CaCd2ZnTe4 (R3m)

This crystal was modelled from MgCd2ZnS4 (R3m; itself made from CdS by substitution) by replacing S by Te, then replacing Mg by Ca.

We optimised the atoms and lattice with plane-wave r2SCAN in our DFT code, keeping the symmetry. We then ran the hybrid HSE06 (VASP) on the result. For comparison we relaxed it with PBEsol (our DFT code).

Computing times, on virtual CPUs of a shared AMD EPYC server
Method | k-points | One run
r2SCAN (our DFT code) | 6×6×6 | 2 min on 1 CPU
PBEsol (our DFT code) | 6×6×6 | 60 s on 1 CPU
r2SCAN+D4 (our DFT code) | 6×6×6 | 63 s on 1 CPU
HSE06 (VASP) | 4×4×4 | not given
HISS+SOC (our DFT code) | 4×4×4 | 6 min on 12 CPUs
One run is the wall time to compute the 8-atom cell from scratch, at fixed geometry with those k-points, plus any analysis of its bands, orbitals and charges, which differs between methods.

A machine-learned potential finds that this structure, once disturbed, distorts and gains at least 26 meV per atom. Spin-orbit coupling is left out of the properties listed below, though the crystal holds Te.

Method | Band gap (eV) | Formation energy (eV/atom) | Volume per atom (Å³) | Harmonic-mean electron mass (m_e)
r2SCAN | 1.30 | −0.786 | 35.49 | 0.139
HSE06 | 1.69 | n/a | n/a | n/a
PBEsol | 0.82 | −0.582 | 34.41 | 0.102

In r2SCAN the gap is nearly direct; the valence edge is mainly Te p; the conduction edge is mainly Zn s and Te s.

At 0 K, r2SCAN finds a vibration that is very soft or unstable.

The crystal is trigonal (R3m). Its primitive cell in JSON:
{"lattice_angstrom": [[-4.5942, 0.0, 0.0], [2.2971, -3.9787, 0.0], [2.2971, 1.3262, 15.5334]], "species": ["Ca", "Te", "Te", "Te", "Te", "Zn", "Cd", "Cd"], "fractional": [[0.5016, 0.7508, 0.2524], [0.8703, 0.9351, 0.8054], [0.3729, 0.1865, 0.5594], [0.8932, 0.4466, 0.3398], [0.369, 0.6845, 0.0535], [0.0071, 0.5036, 0.5107], [0.9914, 0.9957, 0.9871], [0.4945, 0.2473, 0.7418]]}